Relaxed structures: Zn5S3Se2

A uniaxial stress strained Zn5S3Se2 along [0001]. Positive strain is tensile. Indices refer to the conventional cell of the ordered crystal (R3m). The atoms and the rest of the lattice relaxed, so that the only stress is the imposed one.

Zn5S3Se2 (R3m), relaxed in vdW-DF2 (SIESTA):
{"group": "R3m", "cell": {"a": 3.994, "c": 49.193}, "sites": [["S", "3a", 0, 0, 0.2191], ["S", "3a", 0, 0, 0.6807], ["S", "3a", 0, 0, 0.9498], ["Se", "3a", 0, 0, 0.0821], ["Se", "3a", 0, 0, 0.4856], ["Zn", "3a", 0, 0, 0.1333], ["Zn", "3a", 0, 0, 0.2678], ["Zn", "3a", 0, 0, 0.5372], ["Zn", "3a", 0, 0, 0.7294], ["Zn", "3a", 0, 0, 0.9985]]}

Zn5S3Se2 (R3m), -0.75% uniaxial strain along [0001], relaxed in r2SCAN (VASP):
{"group": "R3m", "cell": {"a": 3.892, "c": 47.364}, "sites": [["S", "3a", 0, 0, 0.2187], ["S", "3a", 0, 0, 0.6809], ["S", "3a", 0, 0, 0.9498], ["Se", "3a", 0, 0, 0.082], ["Se", "3a", 0, 0, 0.4851], ["Zn", "3a", 0, 0, 0.1333], ["Zn", "3a", 0, 0, 0.2678], ["Zn", "3a", 0, 0, 0.5368], ["Zn", "3a", 0, 0, 0.73], ["Zn", "3a", 0, 0, 0.999]]}

Zn5S3Se2 (R3m), -0.75% uniaxial strain along [0001], relaxed in PBEsol (VASP):
{"group": "R3m", "cell": {"a": 3.872, "c": 47.128}, "sites": [["S", "3a", 0, 0, 0.2187], ["S", "3a", 0, 0, 0.6807], ["S", "3a", 0, 0, 0.9497], ["Se", "3a", 0, 0, 0.0819], ["Se", "3a", 0, 0, 0.4852], ["Zn", "3a", 0, 0, 0.1333], ["Zn", "3a", 0, 0, 0.2679], ["Zn", "3a", 0, 0, 0.537], ["Zn", "3a", 0, 0, 0.7298], ["Zn", "3a", 0, 0, 0.9989]]}

Zn5S3Se2 (R3m), -0.75% uniaxial strain along [0001], relaxed in vdW-DF2 (SIESTA):
{"group": "R3m", "cell": {"a": 4.004, "c": 48.813}, "sites": [["S", "3a", 0, 0, 0.0504], ["S", "3a", 0, 0, 0.3194], ["S", "3a", 0, 0, 0.7811], ["Se", "3a", 0, 0, 0.5145], ["Se", "3a", 0, 0, 0.918], ["Zn", "3a", 0, 0, 0.0014], ["Zn", "3a", 0, 0, 0.2705], ["Zn", "3a", 0, 0, 0.4627], ["Zn", "3a", 0, 0, 0.7321], ["Zn", "3a", 0, 0, 0.8666]]}

Zn5S3Se2 (R3m), -1.5% uniaxial strain along [0001], relaxed in r2SCAN (VASP):
{"group": "R3m", "cell": {"a": 3.899, "c": 47.006}, "sites": [["S", "3a", 0, 0, 0.2186], ["S", "3a", 0, 0, 0.6807], ["S", "3a", 0, 0, 0.9497], ["Se", "3a", 0, 0, 0.0818], ["Se", "3a", 0, 0, 0.485], ["Zn", "3a", 0, 0, 0.1334], ["Zn", "3a", 0, 0, 0.268], ["Zn", "3a", 0, 0, 0.537], ["Zn", "3a", 0, 0, 0.7301], ["Zn", "3a", 0, 0, 0.9991]]}

Zn5S3Se2 (R3m), -1.5% uniaxial strain along [0001], relaxed in PBEsol (VASP):
{"group": "R3m", "cell": {"a": 3.88, "c": 46.772}, "sites": [["S", "3a", 0, 0, 0.0504], ["S", "3a", 0, 0, 0.3194], ["S", "3a", 0, 0, 0.7814], ["Se", "3a", 0, 0, 0.5149], ["Se", "3a", 0, 0, 0.9182], ["Zn", "3a", 0, 0, 0.001], ["Zn", "3a", 0, 0, 0.2701], ["Zn", "3a", 0, 0, 0.4629], ["Zn", "3a", 0, 0, 0.7319], ["Zn", "3a", 0, 0, 0.8666]]}

Zn5S3Se2 (R3m), -1.5% uniaxial strain along [0001], relaxed in vdW-DF2 (SIESTA):
{"group": "R3m", "cell": {"a": 4.014, "c": 48.444}, "sites": [["S", "3a", 0, 0, 0.0506], ["S", "3a", 0, 0, 0.3196], ["S", "3a", 0, 0, 0.7812], ["Se", "3a", 0, 0, 0.5146], ["Se", "3a", 0, 0, 0.9181], ["Zn", "3a", 0, 0, 0.0014], ["Zn", "3a", 0, 0, 0.2703], ["Zn", "3a", 0, 0, 0.4625], ["Zn", "3a", 0, 0, 0.732], ["Zn", "3a", 0, 0, 0.8664]]}

Zn5S3Se2 (R3m), -2.25% uniaxial strain along [0001], relaxed in r2SCAN (VASP):
{"group": "R3m", "cell": {"a": 3.906, "c": 46.648}, "sites": [["S", "3a", 0, 0, 0.0505], ["S", "3a", 0, 0, 0.3194], ["S", "3a", 0, 0, 0.7815], ["Se", "3a", 0, 0, 0.5151], ["Se", "3a", 0, 0, 0.9183], ["Zn", "3a", 0, 0, 0.0008], ["Zn", "3a", 0, 0, 0.2698], ["Zn", "3a", 0, 0, 0.4629], ["Zn", "3a", 0, 0, 0.7319], ["Zn", "3a", 0, 0, 0.8664]]}

Zn5S3Se2 (R3m), -2.25% uniaxial strain along [0001], relaxed in PBEsol (VASP):
{"group": "R3m", "cell": {"a": 3.887, "c": 46.416}, "sites": [["S", "3a", 0, 0, 0.2185], ["S", "3a", 0, 0, 0.6804], ["S", "3a", 0, 0, 0.9495], ["Se", "3a", 0, 0, 0.0817], ["Se", "3a", 0, 0, 0.485], ["Zn", "3a", 0, 0, 0.1335], ["Zn", "3a", 0, 0, 0.2682], ["Zn", "3a", 0, 0, 0.5373], ["Zn", "3a", 0, 0, 0.73], ["Zn", "3a", 0, 0, 0.9992]]}

Zn5S3Se2 (R3m), -2.25% uniaxial strain along [0001], relaxed in vdW-DF2 (SIESTA):
{"group": "R3m", "cell": {"a": 4.023, "c": 48.075}, "sites": [["S", "3a", 0, 0, 0.0507], ["S", "3a", 0, 0, 0.3197], ["S", "3a", 0, 0, 0.7813], ["Se", "3a", 0, 0, 0.5147], ["Se", "3a", 0, 0, 0.9183], ["Zn", "3a", 0, 0, 0.0012], ["Zn", "3a", 0, 0, 0.2703], ["Zn", "3a", 0, 0, 0.4624], ["Zn", "3a", 0, 0, 0.7318], ["Zn", "3a", 0, 0, 0.8663]]}

Zn5S3Se2 (R3m), -2.25% uniaxial strain along [0001], other dimensions held, relaxed in r2SCAN (VASP):
{"group": "R3m", "cell": {"a": 3.885, "c": 46.648}, "sites": [["S", "3a", 0, 0, 0.2185], ["S", "3a", 0, 0, 0.6806], ["S", "3a", 0, 0, 0.9496], ["Se", "3a", 0, 0, 0.0818], ["Se", "3a", 0, 0, 0.485], ["Zn", "3a", 0, 0, 0.1335], ["Zn", "3a", 0, 0, 0.2681], ["Zn", "3a", 0, 0, 0.5371], ["Zn", "3a", 0, 0, 0.7301], ["Zn", "3a", 0, 0, 0.9991]]}

Zn5S3Se2 (R3m), -2.25% uniaxial strain along [0001], other dimensions held, relaxed in PBEsol (VASP):
{"group": "R3m", "cell": {"a": 3.865, "c": 46.416}, "sites": [["S", "3a", 0, 0, 0.2186], ["S", "3a", 0, 0, 0.6805], ["S", "3a", 0, 0, 0.9495], ["Se", "3a", 0, 0, 0.0818], ["Se", "3a", 0, 0, 0.4851], ["Zn", "3a", 0, 0, 0.1335], ["Zn", "3a", 0, 0, 0.2682], ["Zn", "3a", 0, 0, 0.5372], ["Zn", "3a", 0, 0, 0.7299], ["Zn", "3a", 0, 0, 0.9991]]}

Zn5S3Se2 (R3m), -2.25% uniaxial strain along [0001], other dimensions held, relaxed in vdW-DF2 (SIESTA):
{"group": "R3m", "cell": {"a": 3.995, "c": 48.075}, "sites": [["S", "3a", 0, 0, 0.2188], ["S", "3a", 0, 0, 0.6803], ["S", "3a", 0, 0, 0.9494], ["Se", "3a", 0, 0, 0.0818], ["Se", "3a", 0, 0, 0.4853], ["Zn", "3a", 0, 0, 0.1336], ["Zn", "3a", 0, 0, 0.2681], ["Zn", "3a", 0, 0, 0.5376], ["Zn", "3a", 0, 0, 0.7296], ["Zn", "3a", 0, 0, 0.9987]]}
